Relaxed structures: CoO

The outermost plane of Co on both faces of a (001) film of CoO was replaced by Mg or Mn. The film has 12 atoms in its cell. They relaxed, at the in-plane lattice that an earlier step gave it.

A (001) film of CoO, about 12 Å thick, spin-polarized, not the ground state, relaxed in PBEsol (Quantum ESPRESSO):
12
Lattice="2.9565 0 0 0 2.9565 0 0 0 23.4436" pbc="T T F"
O 0 0 6.411
Co 1.478 1.478 6.654
Co 0 0 8.439
O 1.478 1.478 8.663
O 0 0 10.589
Co 1.478 1.478 10.808
Co 0 0 12.635
O 1.478 1.478 12.854
O 0 0 14.78
Co 1.478 1.478 15.004
Co 0 0 16.789
O 1.478 1.478 17.033

A (001) film of CoO, about 12 Å thick, with Mg for the outermost Co, spin-polarized, relaxed in PBEsol (Quantum ESPRESSO):
12
Lattice="2.9565 0 0 0 2.9565 0 0 0 23.6205" pbc="T T F"
O 0 0 6.554
Mg 1.478 1.478 6.608
O 1.478 1.478 8.638
Co 0 0 8.775
Co 1.478 1.478 10.648
O 0 0 10.85
O 1.478 1.478 12.77
Co 0 0 12.972
Co 1.478 1.478 14.845
O 0 0 14.982
Mg 0 0 17.013
O 1.478 1.478 17.067

A (001) film of CoO, about 12 Å thick, with Mn for the outermost Co, spin-polarized, relaxed in PBEsol (Quantum ESPRESSO):
12
Lattice="2.9565 0 0 0 2.9565 0 0 0 23.6205" pbc="T T F"
O 0 0 6.406
Mn 1.478 1.478 6.566
Co 0 0 8.579
O 1.478 1.478 8.743
O 0 0 10.707
Co 1.478 1.478 10.86
Co 0 0 12.761
O 1.478 1.478 12.913
O 0 0 14.877
Co 1.478 1.478 15.041
Mn 0 0 17.054
O 1.478 1.478 17.214
